Relaxed structures: Bi3SbSe2Te4

Films of Bi3SbSe2Te4 with (010) faces were cut to different thicknesses. Each has the bulk's composition, and bare surfaces. Indices refer to the conventional cell of the ordered crystal (Cm). The in-plane lattice was held at the bulk's, and all atoms relaxed.

The (010) surface of Bi3SbSe2Te4 (Cm), 4.3 Å film, relaxed in PBEsol (Quantum ESPRESSO):
20
Lattice="7.3966 -0.0015 0 -2.5832 19.7704 0 0 0 15.1375" pbc="T T F"
Te 5.884 3.438 5.183
Bi 0.792 1.558 5.349
Te 1.207 19.741 5.623
Bi 4.046 17.774 5.889
Se -1.052 16.283 6.103
Te 2.087 3.587 6.886
Sb 4.547 2.181 7.224
Te 3.942 6.393 7.245
Bi 1.488 8.059 7.435
Se 0.011 0.061 7.456
Se -1.281 9.946 7.681
Bi 0.196 17.944 7.702
Sb 3.256 12.066 7.914
Te 2.651 16.278 7.893
Te 0.795 13.472 8.251
Se 0.239 6.398 9.034
Bi 5.338 7.888 9.248
Te 2.498 9.855 9.514
Bi -0.499 11.444 9.788
Te 4.592 13.324 9.954

The (010) surface of Bi3SbSe2Te4 (Cm), 6.4 Å film, relaxed in PBEsol (Quantum ESPRESSO):
30
Lattice="7.3966 -0.0015 0 -2.5832 19.7704 0 0 0 17.275" pbc="T T F"
Te 5.642 6.2 5.878
Te 5.887 3.451 6.056
Te 0.938 13.025 6.325
Bi 0.809 8.193 6.416
Te 3.494 0.305 6.536
Sb 3.422 11.865 6.527
Se 5.876 9.51 6.609
Se -1.564 16.383 6.605
Bi 3.535 17.65 6.727
Bi 1.285 2.418 7.08
Sb 4.799 1.902 8.638
Te 2.978 4.266 8.638
Se 0.292 6.699 8.638
Bi 5.033 7.654 8.638
Te 2.428 9.791 8.638
Bi -0.301 11.606 8.638
Te 4.627 13.386 8.638
Te 2.01 15.919 8.638
Bi -0.318 17.947 8.638
Se 4.394 19.477 8.638
Bi 1.285 2.418 10.195
Bi 3.535 17.65 10.548
Te 3.494 0.305 10.739
Se 5.876 9.51 10.666
Sb 3.422 11.865 10.748
Se -1.564 16.383 10.67
Bi 0.809 8.193 10.859
Te 0.938 13.025 10.95
Te 5.887 3.451 11.219
Te 5.642 6.2 11.397

The (010) surface of Bi3SbSe2Te4 (Cm), 8.6 Å film, relaxed in PBEsol (Quantum ESPRESSO):
40
Lattice="7.3966 -0.0015 0 -2.5832 19.7704 0 0 0 19.4125" pbc="T T F"
Te 3.793 6.363 6.335
Te 1.08 13.285 6.378
Te 3.735 0.046 6.492
Te 6.015 3.644 6.497
Se -1.248 9.838 6.642
Se -1.312 16.306 6.564
Bi 0.967 1.83 6.722
Bi 1.312 7.978 6.673
Sb 3.493 11.849 6.691
Bi 3.808 17.804 6.732
Sb 4.755 2.021 8.389
Bi 5.125 7.908 8.385
Bi -0.245 11.725 8.429
Bi -0.057 17.805 8.412
Te 2.346 3.638 8.519
Se 0.14 6.41 8.536
Se 4.762 19.73 8.517
Te 2.512 9.892 8.596
Te 4.745 13.548 8.557
Te 2.408 16.067 8.591
Te 3.804 0.007 10.817
Te 3.699 6.182 10.822
Te 6.037 3.663 10.856
Se 6.054 9.845 10.896
Te 1.055 13.523 10.893
Se -1.152 16.295 10.876
Bi 1.047 1.839 10.983
Bi 1.235 7.92 11.001
Sb 3.464 11.906 11.024
Bi 3.833 17.793 11.027
Sb 4.785 1.964 12.722
Bi 5.099 7.919 12.68
Bi -0.325 11.716 12.69
Bi 0.021 17.864 12.739
Se -0.021 6.421 12.848
Se -2.54 19.723 12.77
Te 2.443 9.931 12.921
Te 4.723 13.53 12.916
Te 2.372 3.4 13.034
Te 2.502 16.248 13.078
